Mg2BeCd2HgTe6 (Pm)

This crystal was built from Be3Cd2HgTe6 (Pm; itself made from CdTe by substitution) by replacing 66.7% of the Be by Mg in an ordered pattern.

Method
We optimised the atoms and lattice with plane-wave r2SCAN in VASP, keeping the symmetry. We then ran the hybrid PBE0 (VASP) on the result. For comparison we relaxed it with PBEsol (GPAW).

Computing times, on virtual CPUs of a shared Intel Xeon server
Method | k-points | One run
r2SCAN (VASP) | 3×6×2 | not given
r2SCAN (GPAW) | 3×6×2 | 4.5 min on 8 CPUs
PBEsol (GPAW) | 3×6×2 | 3.4 min on 2 CPUs
PBE0 (VASP) | 2×3×1 | not given
One run is the wall time to compute the 12-atom cell from scratch, at fixed geometry with those k-points, plus any analysis of its bands, orbitals and charges, which differs between methods.

Spin-orbit coupling is left out of the properties listed below, though the crystal holds Hg and Te.

Structure
The crystal is monoclinic, Pm (No. 6), with a = 7.802 Å, b = 4.497 Å, c = 11.091 Å, β = 90.1°. Its sites are Mg 1a (0.991, 0, 0.0007), 1a (0.341, 0, 0.6693); Be 1a (0.671, 0, 0.3343); Cd 1b (0.830, 1/2, 0.6538), 1b (0.168, 1/2, 0.3313); Te 1b (0.527, 1/2, 0.2695), 1a (0.969, 0, 0.2532), 1b (0.176, 1/2, 0.5859), 1a (0.329, 0, 0.9210), 1a (0.662, 0, 0.5559), 1b (0.833, 1/2, 0.9085); Hg 1b (0.504, 1/2, 0.0165).

Stability
At 0 K, the machine-learned potential MACE-MPA-0 finds no imaginary vibration in a supercell of 48 atoms. Its r2SCAN energy of mixing from Be3Cd2HgTe6 and Mg3Cd2HgTe6 in the Pm structure is +12 meV/atom.

Properties
Band gap (eV): r2SCAN gives 1.54, PBE0 gives 2.57, PBEsol gives 1.13
Formation energy (eV/atom): r2SCAN gives −0.614, PBEsol gives −0.453
Volume per atom (Å³): r2SCAN gives 32.43, PBEsol gives 31.54
Harmonic-mean electron mass (m_e): r2SCAN gives 0.147, PBEsol gives 0.112

In r2SCAN the gap is direct; the valence edge is mainly Te p; the conduction edge is mainly Te s and Hg s.